Relaxed structures: ZrReSe4

Sheets with different numbers of (001) layers were taken from layered ZrReSe4, stacked as in the bulk. Indices refer to the conventional cell of the ordered crystal (C2/m). Each sheet stands free in vacuum, and its atoms and in-plane lattice relaxed.

ZrReSe4 (C2/m), relaxed in rVV10:
{"group": "C2/m", "cell": {"a": 12.336, "b": 7.052, "c": 6.757, "beta": 107.49}, "sites": [["Re", "4h", 0, 0.3014, 0.5], ["Se", "4i", 0.1105, 0, 0.7198], ["Se", "4i", 0.1254, 0.5, 0.7879], ["Se", "8j", 0.1154, 0.2502, 0.2378], ["Zr", "4i", 0.2382, 0.5, 0.5053]]}

A sheet of ZrReSe4 (C2/m), 1 layer, relaxed in r2SCAN+rVV10:
12
Lattice="6.9427 0 0 -3.4714 6.0867 0 0 0 16.7154" pbc="T T F"
Se 3.471 1.955 6.552
Se -1.722 5.17 6.691
Se 1.722 5.17 6.691
Se 0 1.894 6.953
Zr 3.471 3.942 8.327
Re 2.089 1.003 8.358
Re 4.854 1.003 8.358
Zr 0 4.15 8.388
Se 0 0.112 9.762
Se 1.749 2.922 10.024
Se 5.194 2.922 10.024
Se 3.471 0.05 10.163

A sheet of ZrReSe4 (C2/m), 1 layer, relaxed in rVV10:
12
Lattice="7.0343 0 0 -3.5172 6.146 0 0 0 16.7154" pbc="T T F"
Se 3.517 1.971 6.506
Se -1.75 5.211 6.657
Se 1.75 5.211 6.657
Se 0 1.921 6.925
Zr 3.517 3.957 8.324
Re 2.113 1.013 8.358
Re 4.921 1.013 8.358
Zr 0 4.215 8.392
Se 0 0.104 9.79
Se 1.767 2.96 10.058
Se 5.267 2.96 10.059
Se 3.517 0.054 10.209

A sheet of ZrReSe4 (C2/m), 2 layers, relaxed in r2SCAN+rVV10:
24
Lattice="6.9447 -0.0001 0 -3.4725 6.1164 0 0 0 23.1579" pbc="T T F"
Se 3.473 1.97 6.511
Se -1.72 5.227 6.782
Se 1.721 5.227 6.782
Se 0.001 1.888 6.926
Zr 3.473 3.859 8.33
Re 2.09 1.105 8.392
Re 4.856 1.106 8.392
Zr 0 4.054 8.375
Se 0.001 0.103 9.726
Se 3.473 0.04 10.108
Se 1.738 2.961 10.09
Se 5.208 2.961 10.09
Se 3.472 3.99 13.05
Se 1.737 1.07 13.068
Se 5.207 1.07 13.068
Se -0.001 3.928 13.431
Zr 3.472 0.172 14.828
Re 2.088 2.925 14.766
Re 4.855 2.926 14.766
Zr 3.472 6.093 14.783
Se -0.001 2.143 16.232
Se -1.752 4.921 16.376
Se 1.751 4.92 16.376
Se 3.472 2.061 16.647

A sheet of ZrReSe4 (C2/m), 2 layers, relaxed in rVV10:
24
Lattice="7.0369 -0.0001 0 -3.5185 6.1834 0 0 0 23.1579" pbc="T T F"
Se 3.519 1.981 6.455
Se -1.748 5.269 6.73
Se 1.75 5.269 6.73
Se 0.001 1.907 6.883
Zr 3.519 3.883 8.309
Re 2.117 1.112 8.38
Re 4.922 1.112 8.38
Zr 0.001 4.109 8.352
Se 0.001 0.09 9.742
Se 3.519 0.025 10.136
Se 1.758 2.998 10.105
Se 5.281 2.998 10.105
Se 3.517 4.05 13.022
Se 1.756 1.078 13.053
Se 5.279 1.077 13.053
Se -0.001 3.985 13.416
Zr 3.517 0.192 14.849
Re 2.115 2.963 14.778
Re 4.92 2.963 14.778
Zr 3.517 6.149 14.806
Se -0.001 2.168 16.275
Se -1.77 4.989 16.428
Se 1.768 4.989 16.428
Se 3.517 2.094 16.703
